Magnetic moments of CoTi3O7 (R-3)

The starting structure is that of ZnMn3O7 (R-3), with Zn replaced by Co, and Mn replaced by Ti.

Method
VASP relaxed the atoms and the lattice in PBE+U, with PBE PAW potentials (O, Ti_pv, Co), a 520 eV cutoff, Gaussian smearing of 0.05 eV, U = 3.32 eV on Co d and 4×4×4 k-points along the computed cell's own vectors. r2SCAN was run once at that geometry, with no U, from the same starting spins. The spins are collinear and spin–orbit coupling is left out, so no moment has an orbital part. An atom's moment is the part within a sphere round it, so the atoms' moments needn't add up to the cell's. In a test, such moments on V to Ni lay typically 0.2 to 0.4 μB from measured ordered moments. In a test, a search of spin orders like the one below ended with antiparallel spins for three in four known antiferromagnets, and with parallel ones for seven in eight ferromagnets.

Computing times, on virtual CPUs of a shared server
Method | k-points | Work | Runs | Total CPU time
PBE+U (VASP) | 4×4×4 | 1 cell of 22 atoms, relaxed | 3 | 54 min
r2SCAN (VASP) | 4×4×4 | 1 cell of 22 atoms, fixed geometry | 1 | 39 min
A total includes any relaxation, mostly from another method's geometry, and further runs for band edges, spin states, other properties or references, whose cells and meshes can differ.

The PBE+U formation energy is against the pure elements, each relaxed by the same method but with no U on Co. It includes the fitted corrections of Wang et al. (2021) that the Materials Project uses: −0.687 eV for each O and −1.638 eV for each Co. In a test on known compounds, such values lay typically 0.05 eV per atom from measured enthalpies, and over 0.18 in one case of ten. It doesn't show whether the crystal is stable against other compounds.

Structure
The crystal is trigonal (R-3). Its 22-atom cell in fractional coordinates:
a, b, c = 6.667, 6.667, 6.667 Å; α, β, γ = 72.59°, 72.59°, 72.59°
O 0.5554 0.837 0.4065
O 0.4065 0.5554 0.837
O 0.837 0.4065 0.5554
O 0.4446 0.163 0.5935
O 0.5935 0.4446 0.163
O 0.163 0.5935 0.4446
O 0.1268 0.9806 0.6756
O 0.6756 0.1268 0.9806
O 0.9806 0.6756 0.1268
O 0.8732 0.0194 0.3244
O 0.3244 0.8732 0.0194
O 0.0194 0.3244 0.8732
O 0.2639 0.2639 0.2639
O 0.7361 0.7361 0.7361
Ti 0.5897 0.1496 0.2855
Ti 0.2855 0.5897 0.1496
Ti 0.1496 0.2855 0.5897
Ti 0.4103 0.8504 0.7145
Ti 0.7145 0.4103 0.8504
Ti 0.8504 0.7145 0.4103
Co 0.8703 0.8703 0.8703
Co 0.1297 0.1297 0.1297

Spin moments in μB, in the same order of atoms:
PBE+U: 0.01 0.01 0.01 0.01 0.01 0.01 0.03 0.03 0.03 0.03 0.03 0.03 0.03 0.03 0.03 0.03 0.03 0.03 0.03 0.03 2.70 2.70
r2SCAN: 0.01 0.01 0.01 0.01 0.01 0.01 0.04 0.04 0.04 0.04 0.04 0.04 0.05 0.05 0.02 0.02 0.02 0.02 0.02 0.02 2.65 2.65

Results
Property | Method and value
Net spin moment of the 22-atom cell | PBE+U gives 6.00 μB, r2SCAN gives 5.99 μB
Formation energy | PBE+U gives −3.048 eV/atom
Volume | PBE+U gives 11.93 Å³ per atom

In PBE+U the state given has parallel spins, and a gap at the computed k-points. Its spins started with sizes of 0.6 μB on Ti and 4 μB on Co. The crystal was first relaxed from a start with parallel spins, and one other pattern of signs was then tried at that geometry. The first state is the one given. The other had antiparallel spins that cancel, and lay within 1 meV per atom of Co of it, above or below. So small a difference leaves the true order open. The relaxation kept the symmetry of the atoms and their starting spins. Any distortions of under 0.02 Å were then averaged out.